Relaxed structures: KIrSe2

In KIrSe2, every K atom was replaced by Rb or Cs. Each began in the structure of KIrSe2, and the atoms and the lattice relaxed within its symmetry.

KIrSe2 (R3m), relaxed in PBEsol (Quantum ESPRESSO):
{"group": "R3m", "cell": {"a": 3.856, "c": 20.997}, "sites": [["Ir", "3a", 0, 0, 0.8307], ["K", "3a", 0, 0, 0.0003], ["Se", "3a", 0, 0, 0.2201], ["Se", "3a", 0, 0, 0.4424]]}

KIrSe2 (R3m), relaxed in TM (VASP):
{"group": "R3m", "cell": {"a": 3.847, "c": 21.245}, "sites": [["Ir", "3a", 0, 0, 0.8309], ["K", "3a", 0, 0, 0.9999], ["Se", "3a", 0, 0, 0.2208], ["Se", "3a", 0, 0, 0.4419]]}

RbIrSe2 (R3m), relaxed in TM (VASP):
{"group": "R3m", "cell": {"a": 3.87, "c": 22.023}, "sites": [["Ir", "3a", 0, 0, 0.8307], ["Rb", "3a", 0, 0, 0.0002], ["Se", "3a", 0, 0, 0.2181], ["Se", "3a", 0, 0, 0.4445]]}

CsIrSe2 (R3m), relaxed in PBEsol (Quantum ESPRESSO):
{"group": "R3m", "cell": {"a": 3.904, "c": 22.459}, "sites": [["Cs", "3a", 0, 0, 0.001], ["Ir", "3a", 0, 0, 0.8304], ["Se", "3a", 0, 0, 0.2149], ["Se", "3a", 0, 0, 0.4473]]}

CsIrSe2 (R3m), relaxed in TM (VASP):
{"group": "R3m", "cell": {"a": 3.901, "c": 22.858}, "sites": [["Cs", "3a", 0, 0, 0.9995], ["Ir", "3a", 0, 0, 0.1695], ["Se", "3a", 0, 0, 0.5526], ["Se", "3a", 0, 0, 0.7849]]}

RbIrSe2 (R3m), held on the lattice of KIrSe2, relaxed in PBEsol (Quantum ESPRESSO):
{"group": "R3m", "cell": {"a": 3.856, "c": 20.997}, "sites": [["Ir", "3a", 0, 0, 0.8304], ["Rb", "3a", 0, 0, 0.001], ["Se", "3a", 0, 0, 0.2189], ["Se", "3a", 0, 0, 0.4433]]}

RbIrSe2 (R3m), held on the lattice of KIrSe2, relaxed in TM (VASP):
{"group": "R3m", "cell": {"a": 3.847, "c": 21.245}, "sites": [["Ir", "3a", 0, 0, 0.1696], ["Rb", "3a", 0, 0, 0.9994], ["Se", "3a", 0, 0, 0.557], ["Se", "3a", 0, 0, 0.7806]]}
